Relaxed structures: Ga2NP

In Ga2NP, one P atom in 8 (site 2 of 2) was replaced by S or Se. All runs used one cell of 32 atoms, in which the atoms and the lattice relaxed.

Ga2NP (P1), relaxed in r2SCAN (VASP):
32
Lattice="-4.7138 -1.7624 -5.9778 -5.8078 5.2873 0.0368 1.0936 7.0493 -6.0143" pbc="T T T"
Ga -9.247 10.574 -11.733
Ga -6.647 8.811 -10.621
N -4.714 5.287 -10.218
Ga -4.346 3.525 -9.241
Ga -4.346 7.05 -9.241
P -7.916 5.287 -8.655
P -2.108 7.049 -8.691
P -7.916 8.812 -8.655
Ga -1.704 5.287 -7.282
Ga -7.512 3.524 -7.246
Ga -7.512 7.049 -7.246
P -5.206 3.525 -7.06
P -5.206 7.05 -7.06
P -5.206 10.574 -7.06
Ga -4.533 1.763 -5.755
Ga -4.533 5.287 -5.755
Ga -4.533 8.812 -5.755
N -2.542 1.762 -5.511
N -8.35 3.525 -5.474
N -2.542 5.287 -5.511
N -2.543 8.812 -5.511
Ga -1.933 3.524 -4.644
Ga -7.741 5.287 -4.607
Ga -1.933 7.049 -4.644
N -5.808 1.763 -4.203
N -5.808 5.287 -4.203
N -5.808 8.812 -4.203
Ga -5.439 3.525 -3.226
Ga -5.44 7.05 -3.226
P -3.202 3.525 -2.677
Ga -2.798 1.762 -1.268
P -0.492 1.763 -1.082

Ga2NP (started in P1), relaxed in PBEsol (VASP) (doubtful: it relaxed to a cell whose proportions differ from the given one's by over 8%):
{"group": "Cm", "cell": {"a": 11.578, "b": 3.512, "c": 6.105, "beta": 100.62}, "sites": [["Ga", "2a", 0.0194, 0, 0.038], ["Ga", "2a", 0.2386, 0, 0.7872], ["Ga", "2a", 0.2608, 0.5, 0.2245], ["Ga", "2a", 0.4803, 0, 0.4562], ["N", "2a", 0.1945, 0, 0.0809], ["N", "2a", 0.4335, 0.5, 0.2937], ["P", "2a", 0.1822, 0.5, 0.5509], ["P", "2a", 0.4407, 0, 0.8186]]}

S substituting for P (site 2 of 2) in Ga2NP (P1), 1 in 8, relaxed in r2SCAN (VASP):
32
Lattice="-4.7124 -1.7692 -5.9934 -5.8026 5.3091 0.0338 1.0915 7.0807 -6.0298" pbc="T T T"
Ga -9.229 10.666 -11.726
Ga -6.649 8.854 -10.645
N -4.709 5.301 -10.255
Ga -4.354 3.545 -9.267
Ga -4.347 7.081 -9.283
P -7.911 5.31 -8.667
P -2.098 7.086 -8.702
P -7.903 8.837 -8.662
Ga -7.505 3.546 -7.259
Ga -1.773 5.307 -7.317
Ga -7.507 7.072 -7.253
P -5.192 3.543 -7.079
P -5.192 7.102 -7.091
S -5.19 10.621 -7.08
Ga -4.526 1.761 -5.783
Ga -4.527 5.323 -5.78
Ga -4.519 8.81 -5.724
N -2.544 1.765 -5.518
N -8.358 3.525 -5.491
N -2.525 5.311 -5.529
N -2.554 8.869 -5.522
Ga -1.944 3.534 -4.653
Ga -1.936 7.078 -4.652
Ga -7.741 5.312 -4.627
N -5.804 1.773 -4.216
N -5.805 5.304 -4.219
N -5.804 8.865 -4.222
Ga -5.407 3.539 -3.332
Ga -5.439 7.077 -3.255
P -3.206 3.54 -2.657
Ga -2.801 1.769 -1.259
P -0.487 1.753 -1.1

S substituting for P (site 2 of 2) in Ga2NP (P1), 1 in 8, relaxed in PBEsol (VASP) (doubtful: it relaxed to a cell whose proportions differ from the given one's by over 8%):
32
Lattice="-4.6959 -1.7638 -5.984 -5.782 5.2909 0.034 1.0888 7.0573 -6.0206" pbc="T T T"
Ga -9.194 10.63 -11.706
Ga -6.622 8.823 -10.633
N -4.692 5.283 -10.241
Ga -4.341 3.533 -9.259
Ga -4.334 7.057 -9.274
P -7.883 5.291 -8.655
P -2.088 7.064 -8.691
P -7.872 8.804 -8.651
Ga -1.771 5.289 -7.301
Ga -7.483 3.534 -7.24
Ga -7.488 7.046 -7.234
P -5.172 3.531 -7.071
P -5.174 7.076 -7.085
S -5.171 10.586 -7.073
Ga -4.506 1.755 -5.767
Ga -4.504 5.305 -5.766
Ga -4.502 8.781 -5.715
N -2.534 1.759 -5.503
N -8.328 3.511 -5.477
N -2.513 5.294 -5.514
N -2.545 8.84 -5.508
Ga -1.934 3.523 -4.651
Ga -7.71 5.292 -4.622
Ga -1.928 7.056 -4.647
N -5.783 1.766 -4.21
N -5.783 5.286 -4.214
N -5.783 8.836 -4.217
Ga -5.389 3.526 -3.326
Ga -5.424 7.054 -3.257
P -3.189 3.528 -2.654
Ga -2.797 1.763 -1.25
P -0.485 1.749 -1.102

Se substituting for P (site 2 of 2) in Ga2NP (P1), 1 in 8, relaxed in r2SCAN (VASP):
32
Lattice="-4.7234 -1.7756 -6.0074 -5.8192 5.3278 0.0363 1.0972 7.1057 -6.0462" pbc="T T T"
Ga -3.413 5.425 -11.748
Ga -6.662 8.888 -10.672
N -4.716 5.328 -10.262
Ga -4.369 3.548 -9.293
Ga -4.364 7.124 -9.304
P -7.927 5.326 -8.684
P -2.113 7.123 -8.731
P -7.934 8.859 -8.691
Ga -7.523 3.557 -7.274
Ga -1.856 5.326 -7.349
Ga -7.525 7.097 -7.27
P -5.205 3.556 -7.099
P -5.205 7.121 -7.107
Se -5.207 10.659 -7.111
Ga -4.533 1.772 -5.811
Ga -4.547 5.34 -5.799
Ga -4.51 8.792 -5.699
N -2.548 1.773 -5.536
N -8.364 3.552 -5.494
N -2.547 5.328 -5.537
N -2.544 8.886 -5.525
Ga -1.942 3.542 -4.668
Ga -1.93 7.095 -4.659
Ga -7.754 5.338 -4.634
N -5.818 1.779 -4.246
N -5.816 5.332 -4.238
N -5.82 8.879 -4.218
Ga -5.39 3.551 -3.395
Ga -5.45 7.093 -3.251
P -3.199 3.55 -2.667
Ga -2.808 1.773 -1.256
P -0.488 1.766 -1.098

Se substituting for P (site 2 of 2) in Ga2NP (P1), 1 in 8, relaxed in PBEsol (VASP) (doubtful: it relaxed to a cell whose proportions differ from the given one's by over 8%):
32
Lattice="-4.7072 -1.77 -5.9983 -5.7992 5.3092 0.0369 1.0948 7.0817 -6.0375" pbc="T T T"
Ga -3.397 5.405 -11.726
Ga -6.635 8.857 -10.66
N -4.699 5.309 -10.248
Ga -4.355 3.536 -9.285
Ga -4.351 7.1 -9.296
P -7.898 5.308 -8.671
P -2.103 7.1 -8.72
P -7.904 8.826 -8.68
Ga -7.503 3.546 -7.255
Ga -1.857 5.308 -7.332
Ga -7.504 7.072 -7.251
P -5.186 3.543 -7.092
P -5.186 7.096 -7.101
Se -5.189 10.623 -7.106
Ga -4.514 1.765 -5.797
Ga -4.527 5.322 -5.787
Ga -4.492 8.761 -5.687
N -2.538 1.766 -5.522
N -8.334 3.538 -5.479
N -2.537 5.31 -5.522
N -2.534 8.856 -5.511
Ga -1.933 3.53 -4.665
Ga -1.922 7.072 -4.653
Ga -7.725 5.32 -4.628
N -5.796 1.772 -4.242
N -5.795 5.314 -4.234
N -5.799 8.848 -4.214
Ga -5.371 3.539 -3.395
Ga -5.435 7.069 -3.25
P -3.183 3.539 -2.663
Ga -2.806 1.767 -1.246
P -0.487 1.76 -1.1
